Relaxed structures: FeNi2

The crystal structure of FeNi2 was changed from Cmmm to I4/mmm or Fd-3m. The composition was held, and the atoms and the lattice relaxed within each structure's symmetry.

FeNi2 (Fd-3m), spin-polarized, unstable to distortion according to a learned potential, relaxed in PBE (Quantum ESPRESSO):
{"group": "Fd-3m", "origin": 2, "cell": {"a": 6.556}, "sites": [["Fe", "8b", 0.125, 0.125, 0.625], ["Ni", "16c", 0, 0, 0]]}
